Relaxed structures: Pd5Ag2Te

In Pd5Ag2Te, every Te atom was replaced by S or Se. Each began in the structure of Pd5Ag2Te, and the atoms and the lattice relaxed within its symmetry.

Pd5Ag2Te (I4mm), relaxed in optB86b-vdW (VASP):
{"group": "I4mm", "cell": {"a": 6.71, "c": 5.854}, "sites": [["Ag", "4b", 0, 0.5, 0.0473], ["Pd", "2a", 0, 0, 0.005], ["Pd", "8c", 0.2287, 0.2287, 0.2996], ["Te", "2a", 0, 0, 0.5695]]}

Pd5Ag2Te (I4mm), relaxed in MS-B86bl (VASP):
{"group": "I4mm", "cell": {"a": 6.728, "c": 5.777}, "sites": [["Ag", "4b", 0, 0.5, 0.0493], ["Pd", "2a", 0, 0, 0.9976], ["Pd", "8c", 0.2267, 0.2267, 0.3021], ["Te", "2a", 0, 0, 0.563]]}

Pd5Ag2Te (I4mm), relaxed in HSE03+SOC (our DFT code):
{"group": "I4mm", "cell": {"a": 6.762, "c": 5.822}, "sites": [["Ag", "4b", 0, 0.5, 0.0506], ["Pd", "2a", 0, 0, 0.992], ["Pd", "8c", 0.2256, 0.2256, 0.3033], ["Te", "2a", 0, 0, 0.5612]]}

Pd5Ag2Te (I4mm), relaxed in vdW-DF-C09 (SIESTA):
{"group": "I4mm", "cell": {"a": 6.609, "c": 5.946}, "sites": [["Ag", "4b", 0, 0.5, 0.0441], ["Pd", "2a", 0, 0, 0.0157], ["Pd", "8c", 0.2315, 0.2315, 0.2965], ["Te", "2a", 0, 0, 0.5776]]}

Pd5Ag2S (I4mm), relaxed in optB86b-vdW (VASP):
{"group": "I4mm", "cell": {"a": 6.813, "c": 5.457}, "sites": [["Ag", "4b", 0, 0.5, 0.4318], ["Pd", "2a", 0, 0, 0.0688], ["Pd", "8c", 0.2131, 0.2131, 0.6789], ["S", "2a", 0, 0, 0.4843]]}

Pd5Ag2S (I4mm), relaxed in r2SCAN (our DFT code):
{"group": "I4mm", "cell": {"a": 6.861, "c": 5.442}, "sites": [["Ag", "4b", 0, 0.5, 0.4278], ["Pd", "2a", 0, 0, 0.0828], ["Pd", "8c", 0.2125, 0.2125, 0.6746], ["S", "2a", 0, 0, 0.4957]]}

Pd5Ag2S (I4mm), relaxed in MS-B86bl (VASP):
{"group": "I4mm", "cell": {"a": 6.834, "c": 5.425}, "sites": [["Ag", "4b", 0, 0.5, 0.4292], ["Pd", "2a", 0, 0, 0.0801], ["Pd", "8c", 0.2113, 0.2113, 0.6754], ["S", "2a", 0, 0, 0.4923]]}

Pd5Ag2S (I4mm), relaxed in HSE03+SOC (our DFT code):
{"group": "I4mm", "cell": {"a": 6.9, "c": 5.45}, "sites": [["Ag", "4b", 0, 0.5, 0.4226], ["Pd", "2a", 0, 0, 0.1009], ["Pd", "8c", 0.2113, 0.2113, 0.6698], ["S", "2a", 0, 0, 0.5071]]}

Pd5Ag2S (I4mm), relaxed in vdW-DF-C09 (SIESTA):
{"group": "I4mm", "cell": {"a": 6.741, "c": 5.46}, "sites": [["Ag", "4b", 0, 0.5, 0.4336], ["Pd", "2a", 0, 0, 0.0627], ["Pd", "8c", 0.214, 0.214, 0.6809], ["S", "2a", 0, 0, 0.4787]]}

Pd5Ag2Se (I4mm), relaxed in optB86b-vdW (VASP):
{"group": "I4mm", "cell": {"a": 6.765, "c": 5.626}, "sites": [["Ag", "4b", 0, 0.5, 0.0569], ["Pd", "2a", 0, 0, 0.9704], ["Pd", "8c", 0.2198, 0.2198, 0.3099], ["Se", "2a", 0, 0, 0.5437]]}

Pd5Ag2Se (I4mm), relaxed in r2SCAN (our DFT code):
{"group": "I4mm", "cell": {"a": 6.816, "c": 5.592}, "sites": [["Ag", "4b", 0, 0.5, 0.0598], ["Pd", "2a", 0, 0, 0.9606], ["Pd", "8c", 0.2183, 0.2183, 0.3131], ["Se", "2a", 0, 0, 0.5349]]}

Pd5Ag2Se (I4mm), relaxed in MS-B86bl (VASP):
{"group": "I4mm", "cell": {"a": 6.79, "c": 5.562}, "sites": [["Ag", "4b", 0, 0.5, 0.0596], ["Pd", "2a", 0, 0, 0.9608], ["Pd", "8c", 0.2177, 0.2177, 0.3131], ["Se", "2a", 0, 0, 0.5354]]}

Pd5Ag2Se (I4mm), relaxed in HSE06 (our DFT code):
{"group": "I4mm", "cell": {"a": 6.85, "c": 5.578}, "sites": [["Ag", "4b", 0, 0.5, 0.4366], ["Pd", "2a", 0, 0, 0.0517], ["Pd", "8c", 0.2163, 0.2163, 0.6834], ["Se", "2a", 0, 0, 0.4737]]}

Pd5Ag2Se (I4mm), relaxed in HSE03+SOC (our DFT code):
{"group": "I4mm", "cell": {"a": 6.848, "c": 5.585}, "sites": [["Ag", "4b", 0, 0.5, 0.4373], ["Pd", "2a", 0, 0, 0.0492], ["Pd", "8c", 0.2166, 0.2166, 0.6841], ["Se", "2a", 0, 0, 0.4721]]}

Pd5Ag2Se (I4mm), relaxed in vdW-DF-C09 (SIESTA):
{"group": "I4mm", "cell": {"a": 6.654, "c": 5.698}, "sites": [["Ag", "4b", 0, 0.5, 0.0524], ["Pd", "2a", 0, 0, 0.9839], ["Pd", "8c", 0.2223, 0.2223, 0.3053], ["Se", "2a", 0, 0, 0.5577]]}

Pd5Ag2Se (I4mm), held on the lattice of Pd5Ag2Te, relaxed in PBEsol (our DFT code) (doubtful):
{"group": "I4mm", "cell": {"a": 6.662, "c": 5.784}, "sites": [["Ag", "4b", 0, 0.5, 0.0565], ["Pd", "2a", 0, 0, 0.9672], ["Pd", "8c", 0.2174, 0.2174, 0.3094], ["Se", "2a", 0, 0, 0.5498]]}

Pd5Ag2Se (I4mm), held on the lattice of Pd5Ag2Te, relaxed in optB86b-vdW (VASP):
{"group": "I4mm", "cell": {"a": 6.711, "c": 5.852}, "sites": [["Ag", "4b", 0, 0.5, 0.0554], ["Pd", "2a", 0, 0, 0.9714], ["Pd", "8c", 0.2184, 0.2184, 0.3082], ["Se", "2a", 0, 0, 0.5524]]}

Pd5Ag2Se (I4mm), held on the lattice of Pd5Ag2Te, relaxed in r2SCAN (our DFT code):
{"group": "I4mm", "cell": {"a": 6.74, "c": 5.835}, "sites": [["Ag", "4b", 0, 0.5, 0.0581], ["Pd", "2a", 0, 0, 0.9614], ["Pd", "8c", 0.2166, 0.2166, 0.3112], ["Se", "2a", 0, 0, 0.5454]]}

Pd5Ag2Se (I4mm), held on the lattice of Pd5Ag2Te, relaxed in MS-B86bl (VASP):
{"group": "I4mm", "cell": {"a": 6.729, "c": 5.775}, "sites": [["Ag", "4b", 0, 0.5, 0.0583], ["Pd", "2a", 0, 0, 0.9607], ["Pd", "8c", 0.2162, 0.2162, 0.3116], ["Se", "2a", 0, 0, 0.544]]}

Pd5Ag2Se (I4mm), held on the lattice of Pd5Ag2Te, relaxed in HSE03+SOC (our DFT code):
{"group": "I4mm", "cell": {"a": 6.764, "c": 5.821}, "sites": [["Ag", "4b", 0, 0.5, 0.0609], ["Pd", "2a", 0, 0, 0.9507], ["Pd", "8c", 0.2149, 0.2149, 0.314], ["Se", "2a", 0, 0, 0.5392]]}

Pd5Ag2Se (I4mm), held on the lattice of Pd5Ag2Te, relaxed in vdW-DF-C09 (SIESTA):
{"group": "I4mm", "cell": {"a": 6.609, "c": 5.948}, "sites": [["Ag", "4b", 0, 0.5, 0.0503], ["Pd", "2a", 0, 0, 0.987], ["Pd", "8c", 0.2216, 0.2216, 0.3034], ["Se", "2a", 0, 0, 0.5664]]}
